Crystal record: Cd4S2SeTe (P4/mmm)

This crystal was derived from Pb4S2SeTe (P4/mmm; itself made from Pb2STe by substitution) by replacing Pb by Cd.

Method
r2SCAN: meta-GGA DFT (VASP), gave the structure
PBEsol: plane-wave DFT (VASP), relaxed for itself
PET-OMat-S: machine-learned potential, relaxed for itself

Computing times, on virtual CPUs of a shared Intel Xeon server
Method | k-points | One run
r2SCAN (VASP) | 10×10×4 | 5.1 min on 2 CPUs
PBEsol (VASP) | 10×10×4 | 4.1 min on 1 CPU
HSE06 (VASP) | 10×10×4 | 46 min on 16 CPUs
PET-OMat-S | n/a | under 1 s on 1 CPU
One run is the wall time to compute the 8-atom cell from scratch, at fixed geometry with those k-points, plus any analysis of its bands, orbitals and charges, which differs between methods. HSE06 (VASP) takes its exact exchange from every second k-point along each axis.

A machine-learned potential finds that this structure, once disturbed, distorts and gains at least 78 meV per atom. The formation energy's elemental references include the S8 molecule. Optical values are for the mean permittivity over polarisations, from direct transitions, broadened by 0.1 eV or more, and lack excitons, local fields and phonons. They have a k-mesh of their own (16×16×6), which can leave them a few per cent off. Free electrons have Gaussian fillings of 0.2 eV here, and an assumed damping of 0.1 eV. In tests on transparent crystals, the index at 589 nm was typically 11% too high in PBEsol and 6% too high in r2SCAN. In tests on known metals, the reflectance of orange or red light was typically 5 points off, but up to 30 in coloured ones such as copper and gold. In tests on known crystals, the index and extinction at 193 nm were typically 0.1 off, and at times 0.6. The density of states is a broadened average over interpolated bands, and can be 20% or more from the value at the Fermi level itself.

Structure
data_Cd4S2SeTe
_symmetry_space_group_name_H-M 'P4/mmm'
_symmetry_Int_Tables_number 123
_cell_length_a 4.04
_cell_length_b 4.04
_cell_length_c 11.356
_cell_angle_alpha 90
_cell_angle_beta 90
_cell_angle_gamma 90
loop_
_atom_site_label
_atom_site_fract_x
_atom_site_fract_y
_atom_site_fract_z
S1 0 0 0.2431
Se1 0.5 0.5 0
Te1 0.5 0.5 0.5
Cd1 0 0 0
Cd2 0.5 0.5 0.2397
Cd3 0 0 0.5

Properties
Formation energy (eV/atom): r2SCAN gives −0.553, PBEsol gives −0.389, PET-OMat-S gives −0.390
Volume per atom (Å³): r2SCAN gives 23.16, PBEsol gives 22.42, PET-OMat-S gives 23.76
Reflectance at 589 nm (%): r2SCAN gives 31.6, PBEsol gives 36.4
Refractive index at 589 nm: r2SCAN gives 3.56, PBEsol gives 3.97
Extinction coefficient at 193 nm: r2SCAN gives 1.82, PBEsol gives 1.77
Density of states at E_F (states/eV per atom): r2SCAN gives 0.08, PBEsol gives 0.17

It has no band gap in r2SCAN, and the states at the Fermi level are mainly Te p and Cd s. It has none in HSE06 either.

Stability
At 0 K, PET-OMat-S finds it unstable, with imaginary vibration at the zone centre (down to 49i cm⁻¹).